Relaxed structures: YTlSeTe

In YTlSeTe, every Y atom was replaced by La or Bi. Each began in the structure of YTlSeTe, and the atoms and the lattice relaxed within its symmetry.

YTlSeTe (P-6m2), relaxed in PBEsol (VASP):
{"group": "P-6m2", "cell": {"a": 4.212, "c": 15.763}, "sites": [["Se", "2g", 0, 0, 0.1399], ["Te", "2i", "2/3", "1/3", 0.3524], ["Tl", "1b", 0, 0, 0.5], ["Tl", "1e", "2/3", "1/3", 0], ["Y", "2h", "1/3", "2/3", 0.2359]]}

YTlSeTe (P-6m2), relaxed in r2SCAN (VASP):
{"group": "P-6m2", "cell": {"a": 4.289, "c": 16.038}, "sites": [["Se", "2g", 0, 0, 0.1417], ["Te", "2i", "2/3", "1/3", 0.3498], ["Tl", "1b", 0, 0, 0.5], ["Tl", "1e", "2/3", "1/3", 0], ["Y", "2h", "1/3", "2/3", 0.2359]]}

YTlSeTe (P-6m2), relaxed in BEEF-vdW (VASP):
{"group": "P-6m2", "cell": {"a": 4.332, "c": 16.314}, "sites": [["Se", "2g", 0, 0, 0.1433], ["Te", "2i", "2/3", "1/3", 0.3481], ["Tl", "1b", 0, 0, 0.5], ["Tl", "1e", "2/3", "1/3", 0], ["Y", "2h", "1/3", "2/3", 0.2359]]}

YTlSeTe (P-6m2), relaxed in LDA (GPAW):
{"group": "P-6m2", "cell": {"a": 4.154, "c": 15.518}, "sites": [["Se", "2g", 0, 0, 0.1388], ["Te", "2i", "2/3", "1/3", 0.3537], ["Tl", "1b", 0, 0, 0.5], ["Tl", "1e", "2/3", "1/3", 0], ["Y", "2h", "1/3", "2/3", 0.2359]]}

YTlSeTe (P-6m2), relaxed in r2SCAN+rVV10 (VASP):
{"group": "P-6m2", "cell": {"a": 4.261, "c": 15.946}, "sites": [["Se", "2g", 0, 0, 0.1407], ["Te", "2i", "2/3", "1/3", 0.3508], ["Tl", "1b", 0, 0, 0.5], ["Tl", "1e", "2/3", "1/3", 0], ["Y", "2h", "1/3", "2/3", 0.2358]]}

YTlSeTe (P-6m2), relaxed in B3LYP (VASP):
{"group": "P-6m2", "cell": {"a": 4.377, "c": 16.348}, "sites": [["Se", "2g", 0, 0, 0.1443], ["Te", "2i", "2/3", "1/3", 0.3471], ["Tl", "1b", 0, 0, 0.5], ["Tl", "1e", "2/3", "1/3", 0], ["Y", "2h", "1/3", "2/3", 0.2362]]}

LaTlSeTe (P-6m2), relaxed in PBEsol (VASP):
{"group": "P-6m2", "cell": {"a": 4.44, "c": 15.638}, "sites": [["La", "2h", "1/3", "2/3", 0.2354], ["Se", "2g", 0, 0, 0.1364], ["Te", "2i", "2/3", "1/3", 0.3565], ["Tl", "1b", 0, 0, 0.5], ["Tl", "1e", "2/3", "1/3", 0]]}

LaTlSeTe (P-6m2), relaxed in r2SCAN (VASP):
{"group": "P-6m2", "cell": {"a": 4.518, "c": 15.971}, "sites": [["La", "2h", "1/3", "2/3", 0.2355], ["Se", "2g", 0, 0, 0.1378], ["Te", "2i", "2/3", "1/3", 0.3542], ["Tl", "1b", 0, 0, 0.5], ["Tl", "1e", "2/3", "1/3", 0]]}

LaTlSeTe (P-6m2), relaxed in B3LYP (VASP):
{"group": "P-6m2", "cell": {"a": 4.603, "c": 16.347}, "sites": [["La", "2h", "1/3", "2/3", 0.2359], ["Se", "2g", 0, 0, 0.1404], ["Te", "2i", "2/3", "1/3", 0.3515], ["Tl", "1b", 0, 0, 0.5], ["Tl", "1e", "2/3", "1/3", 0]]}

BiTlSeTe (P-6m2), relaxed in PBEsol (VASP):
{"group": "P-6m2", "cell": {"a": 4.334, "c": 15.416}, "sites": [["Bi", "2h", "1/3", "2/3", 0.2352], ["Se", "2g", 0, 0, 0.1324], ["Te", "2i", "2/3", "1/3", 0.3556], ["Tl", "1b", 0, 0, 0.5], ["Tl", "1e", "2/3", "1/3", 0]]}

BiTlSeTe (P-6m2), relaxed in r2SCAN (VASP):
{"group": "P-6m2", "cell": {"a": 4.386, "c": 15.814}, "sites": [["Bi", "2h", "1/3", "2/3", 0.2354], ["Se", "2g", 0, 0, 0.1352], ["Te", "2i", "2/3", "1/3", 0.3526], ["Tl", "1b", 0, 0, 0.5], ["Tl", "1e", "2/3", "1/3", 0]]}

BiTlSeTe (P-6m2), relaxed in BEEF-vdW (VASP):
{"group": "P-6m2", "cell": {"a": 4.462, "c": 16.15}, "sites": [["Bi", "2h", "1/3", "2/3", 0.2356], ["Se", "2g", 0, 0, 0.1367], ["Te", "2i", "2/3", "1/3", 0.3513], ["Tl", "1b", 0, 0, 0.5], ["Tl", "1e", "2/3", "1/3", 0]]}

BiTlSeTe (P-6m2), relaxed in LDA (GPAW):
{"group": "P-6m2", "cell": {"a": 4.283, "c": 15.121}, "sites": [["Bi", "2h", "1/3", "2/3", 0.2353], ["Se", "2g", 0, 0, 0.1304], ["Te", "2i", "2/3", "1/3", 0.3576], ["Tl", "1b", 0, 0, 0.5], ["Tl", "1e", "2/3", "1/3", 0]]}

BiTlSeTe (P-6m2), relaxed in r2SCAN+rVV10 (VASP):
{"group": "P-6m2", "cell": {"a": 4.356, "c": 15.686}, "sites": [["Bi", "2h", "1/3", "2/3", 0.2351], ["Se", "2g", 0, 0, 0.1338], ["Te", "2i", "2/3", "1/3", 0.3537], ["Tl", "1b", 0, 0, 0.5], ["Tl", "1e", "2/3", "1/3", 0]]}

BiTlSeTe (P-6m2), relaxed in B3LYP (VASP):
{"group": "P-6m2", "cell": {"a": 4.484, "c": 16.219}, "sites": [["Bi", "2h", "1/3", "2/3", 0.2358], ["Se", "2g", 0, 0, 0.1385], ["Te", "2i", "2/3", "1/3", 0.3498], ["Tl", "1b", 0, 0, 0.5], ["Tl", "1e", "2/3", "1/3", 0]]}

LaTlSeTe (P-6m2), held on the lattice of YTlSeTe, relaxed in HSE06 (VASP):
{"group": "P-6m2", "cell": {"a": 4.284, "c": 16.041}, "sites": [["La", "2h", "1/3", "2/3", 0.2364], ["Se", "2g", 0, 0, 0.1344], ["Te", "2i", "2/3", "1/3", 0.3586], ["Tl", "1b", 0, 0, 0.5], ["Tl", "1e", "2/3", "1/3", 0]]}

LaTlSeTe (P-6m2), held on the lattice of YTlSeTe, relaxed in PBEsol (VASP):
{"group": "P-6m2", "cell": {"a": 4.212, "c": 15.763}, "sites": [["La", "2h", "1/3", "2/3", 0.236], ["Se", "2g", 0, 0, 0.1319], ["Te", "2i", "2/3", "1/3", 0.361], ["Tl", "1b", 0, 0, 0.5], ["Tl", "1e", "2/3", "1/3", 0]]}

LaTlSeTe (P-6m2), held on the lattice of YTlSeTe, relaxed in r2SCAN (VASP):
{"group": "P-6m2", "cell": {"a": 4.29, "c": 16.038}, "sites": [["La", "2h", "1/3", "2/3", 0.2359], ["Se", "2g", 0, 0, 0.1336], ["Te", "2i", "2/3", "1/3", 0.3587], ["Tl", "1b", 0, 0, 0.5], ["Tl", "1e", "2/3", "1/3", 0]]}

LaTlSeTe (P-6m2), held on the lattice of YTlSeTe, relaxed in B3LYP (VASP):
{"group": "P-6m2", "cell": {"a": 4.377, "c": 16.346}, "sites": [["La", "2h", "1/3", "2/3", 0.2361], ["Se", "2g", 0, 0, 0.136], ["Te", "2i", "2/3", "1/3", 0.3559], ["Tl", "1b", 0, 0, 0.5], ["Tl", "1e", "2/3", "1/3", 0]]}
